Relaxed structures: MgGeN2

In MgGeN2, one N atom in 14 (next to 3 Ge and 1 Mg) was replaced by C or O. All runs used one cell of 28 atoms, in which the atoms and the lattice relaxed.

C substituting for N (next to 3 Ge and 1 Mg) in MgGeN2 (R3m), 1 in 14, spin-polarized, relaxed in PBEsol (VASP):
{"group": "R3", "cell": {"a": 8.448, "c": 16.34}, "sites": [["C", "3a", 0, 0, 0.6589], ["Ge", "3a", 0, 0, 0.2774], ["Ge", "9b", 0.0479, 0.2383, 0.9455], ["Ge", "9b", 0.1467, 0.7139, 0.2784], ["Mg", "3a", 0, 0, 0.7909], ["Mg", "9b", 0.0482, 0.2379, 0.4546], ["Mg", "9b", 0.1441, 0.7168, 0.7875], ["N", "3a", 0, 0, 0.1686], ["N", "9b", 0.0454, 0.2345, 0.3231], ["N", "9b", 0.0467, 0.2392, 0.8373], ["N", "9b", 0.1408, 0.7153, 0.1686], ["N", "9b", 0.1434, 0.7125, 0.6565]]}

O substituting for N (next to 3 Ge and 1 Mg) in MgGeN2 (R3m), 1 in 14, relaxed in PBEsol (VASP):
{"group": "R3", "cell": {"a": 8.572, "c": 16.11}, "sites": [["Ge", "3a", 0, 0, 0.4364], ["Ge", "9b", 0.0506, 0.8003, 0.1032], ["Ge", "9b", 0.1412, 0.4299, 0.4371], ["Mg", "3a", 0, 0, 0.9249], ["Mg", "9b", 0.0474, 0.8098, 0.5915], ["Mg", "9b", 0.1427, 0.4285, 0.9241], ["N", "3a", 0, 0, 0.546], ["N", "9b", 0.0443, 0.8085, 0.7239], ["N", "9b", 0.0475, 0.8102, 0.2119], ["N", "9b", 0.1424, 0.4295, 0.057], ["N", "9b", 0.1431, 0.4287, 0.5468], ["O", "3a", 0, 0, 0.0561]]}
